Relaxed structures: HfNb2TiO8

Hydrostatic pressure was applied to HfNb2TiO8. The atoms and the lattice relaxed at each pressure.

HfNb2TiO8 (Pm), at 2 GPa, relaxed in r2SCAN (VASP):
{"group": "Pm", "cell": {"a": 4.785, "b": 3.031, "c": 9.556, "beta": 90.03}, "sites": [["Hf", "1b", 0.9967, 0.5, 0.9921], ["Nb", "1a", 0.5027, 0, 0.2517], ["Nb", "1b", 0.0061, 0.5, 0.5092], ["O", "1a", 0.1934, 0, 0.8935], ["O", "1a", 0.2145, 0, 0.3988], ["O", "1a", 0.79, 0, 0.6069], ["O", "1a", 0.7967, 0, 0.1], ["O", "1b", 0.3007, 0.5, 0.1492], ["O", "1b", 0.3051, 0.5, 0.6514], ["O", "1b", 0.6776, 0.5, 0.8446], ["O", "1b", 0.7153, 0.5, 0.353], ["Ti", "1a", 0.5012, 0, 0.7498]]}

HfNb2TiO8 (Pm), at 2 GPa, relaxed in PBEsol (VASP):
{"group": "Pm", "cell": {"a": 4.777, "b": 3.017, "c": 9.522, "beta": 90.0}, "sites": [["Hf", "1b", 0.996, 0.5, 0.0085], ["Nb", "1a", 0.5025, 0, 0.7485], ["Nb", "1b", 0.0057, 0.5, 0.4917], ["O", "1a", 0.1967, 0, 0.1065], ["O", "1a", 0.2097, 0, 0.5999], ["O", "1a", 0.7957, 0, 0.3939], ["O", "1a", 0.7966, 0, 0.8993], ["O", "1b", 0.299, 0.5, 0.8495], ["O", "1b", 0.3081, 0.5, 0.3495], ["O", "1b", 0.68, 0.5, 0.1563], ["O", "1b", 0.7097, 0.5, 0.6456], ["Ti", "1a", 0.5005, 0, 0.2508]]}

HfNb2TiO8 (Pm), at 4 GPa, relaxed in r2SCAN (VASP):
{"group": "Pm", "cell": {"a": 4.773, "b": 3.025, "c": 9.526, "beta": 90.03}, "sites": [["Hf", "1b", 0.9967, 0.5, 0.992], ["Nb", "1a", 0.5027, 0, 0.2517], ["Nb", "1b", 0.0059, 0.5, 0.5092], ["O", "1a", 0.1934, 0, 0.8929], ["O", "1a", 0.2142, 0, 0.3987], ["O", "1a", 0.7902, 0, 0.6072], ["O", "1a", 0.7969, 0, 0.1001], ["O", "1b", 0.3005, 0.5, 0.1489], ["O", "1b", 0.3059, 0.5, 0.6513], ["O", "1b", 0.6773, 0.5, 0.8449], ["O", "1b", 0.7154, 0.5, 0.3532], ["Ti", "1a", 0.5009, 0, 0.7499]]}

HfNb2TiO8 (Pm), at 4 GPa, relaxed in PBEsol (VASP):
{"group": "Pm", "cell": {"a": 4.765, "b": 3.01, "c": 9.488, "beta": 90.0}, "sites": [["Hf", "1b", 0.9961, 0.5, 0.0086], ["Nb", "1a", 0.5024, 0, 0.7486], ["Nb", "1b", 0.0056, 0.5, 0.4916], ["O", "1a", 0.1965, 0, 0.1072], ["O", "1a", 0.2092, 0, 0.6001], ["O", "1a", 0.7959, 0, 0.3934], ["O", "1a", 0.797, 0, 0.8991], ["O", "1b", 0.299, 0.5, 0.8499], ["O", "1b", 0.309, 0.5, 0.3498], ["O", "1b", 0.6794, 0.5, 0.1558], ["O", "1b", 0.7095, 0.5, 0.6452], ["Ti", "1a", 0.5003, 0, 0.2507]]}

HfNb2TiO8 (Pm), at 8 GPa, relaxed in r2SCAN (VASP):
{"group": "Pm", "cell": {"a": 4.757, "b": 3.012, "c": 9.45, "beta": 90.02}, "sites": [["Hf", "1b", 0.9967, 0.5, 0.9917], ["Nb", "1a", 0.5028, 0, 0.2515], ["Nb", "1b", 0.0059, 0.5, 0.5093], ["O", "1a", 0.1912, 0, 0.8908], ["O", "1a", 0.2112, 0, 0.3978], ["O", "1a", 0.7929, 0, 0.6088], ["O", "1a", 0.7992, 0, 0.1013], ["O", "1b", 0.302, 0.5, 0.1474], ["O", "1b", 0.3096, 0.5, 0.6499], ["O", "1b", 0.6747, 0.5, 0.8467], ["O", "1b", 0.7133, 0.5, 0.3547], ["Ti", "1a", 0.5005, 0, 0.75]]}

HfNb2TiO8 (Pm), at 8 GPa, relaxed in PBEsol (VASP):
{"group": "Pm", "cell": {"a": 4.753, "b": 2.998, "c": 9.404, "beta": 90.0}, "sites": [["Hf", "1b", 0.9962, 0.5, 0.0089], ["Nb", "1a", 0.5025, 0, 0.7486], ["Nb", "1b", 0.0056, 0.5, 0.4914], ["O", "1a", 0.1935, 0, 0.1097], ["O", "1a", 0.2058, 0, 0.6016], ["O", "1a", 0.7988, 0, 0.3912], ["O", "1a", 0.8003, 0, 0.8975], ["O", "1b", 0.3015, 0.5, 0.8518], ["O", "1b", 0.3131, 0.5, 0.3515], ["O", "1b", 0.6759, 0.5, 0.1537], ["O", "1b", 0.7066, 0.5, 0.6434], ["Ti", "1a", 0.5002, 0, 0.2506]]}
